Relaxed structures: ScInO3

In ScInO3, a fraction x of the In atoms was replaced by Y. Every composition used one cell of 10 atoms with 2 of these sites, and the atoms and the lattice relaxed.

Sc2YInO6 (R3), relaxed in LDA (VASP):
{"group": "R3", "cell": {"a": 5.432, "c": 14.244}, "sites": [["In", "3a", 0, 0, 0.3592], ["O", "9b", 0.0184, 0.7103, 0.7477], ["O", "9b", 0.0251, 0.3926, 0.914], ["Sc", "3a", 0, 0, 0.145], ["Sc", "3a", 0, 0, 0.646], ["Y", "3a", 0, 0, 0.8648]]}

ScYO3 (R3c), relaxed in LDA (VASP):
{"group": "R3c", "cell": {"a": 5.5, "c": 14.115}, "sites": [["O", "18b", 0.0604, 0.3572, 0.4202], ["Sc", "6a", 0, 0, 0.3547], ["Y", "6a", 0, 0, 0.1347]]}
